Relaxed structures: Ta2PdS6

Shear strain was applied to Ta2PdS6 between [010] and [001]. The strain is the decrease of the right angle between them, in hundredths of a radian. Only the atoms relaxed in the strained cells.

Ta2PdS6 (C2/m), +3.38% shear strain between [010] and [001], relaxed in PBE+D3(BJ) (VASP):
{"group": "P-1", "cell": {"a": 3.246, "b": 5.995, "c": 9.184, "alpha": 97.87, "beta": 98.59, "gamma": 104.89}, "sites": [["Pd", "1a", 0, 0, 0], ["S", "2i", 0.0753, 0.3171, 0.8746], ["S", "2i", 0.1205, 0.7729, 0.459], ["S", "2i", 0.2407, 0.2255, 0.242], ["Ta", "2i", 0.3838, 0.0759, 0.7077]]}
